Relaxed structures: Ti4CN3

The amount of Nb in Ti4CN3 was varied, by putting it in place of one Ti atom (next to 6 N) in cells of 32, 16 and 8 atoms. In each cell the atoms and the lattice relaxed.

Nb substituting for Ti (next to 6 N) in Ti4CN3 (Pm-3m), 6.25% Nb, relaxed in PBEsol (VASP):
{"group": "Im-3m", "cell": {"a": 8.476}, "sites": [["C", "8c", 0.25, 0.25, 0.25], ["N", "12d", 0, 0.25, 0.5], ["N", "12e", 0, 0, 0.2546], ["Nb", "2a", 0, 0, 0], ["Ti", "6b", 0, 0, 0.5], ["Ti", "24h", 0, 0.2504, 0.2504]]}

Nb substituting for Ti (next to 6 N) in Ti4CN3 (Pm-3m), 12.5% Nb, relaxed in PBEsol (VASP):
{"group": "Fm-3m", "cell": {"a": 8.499}, "sites": [["C", "8c", 0.25, 0.25, 0.25], ["N", "24e", 0, 0, 0.2539], ["Nb", "4a", 0, 0, 0], ["Ti", "4b", 0, 0, 0.5], ["Ti", "24d", 0, 0.25, 0.25]]}

Nb substituting for Ti (next to 6 N) in Ti4CN3 (Pm-3m), 25% Nb, relaxed in PBEsol (VASP):
{"group": "Pm-3m", "cell": {"a": 4.274}, "sites": [["C", "1b", 0.5, 0.5, 0.5], ["N", "3d", 0, 0, 0.5], ["Nb", "1a", 0, 0, 0], ["Ti", "3c", 0, 0.5, 0.5]]}
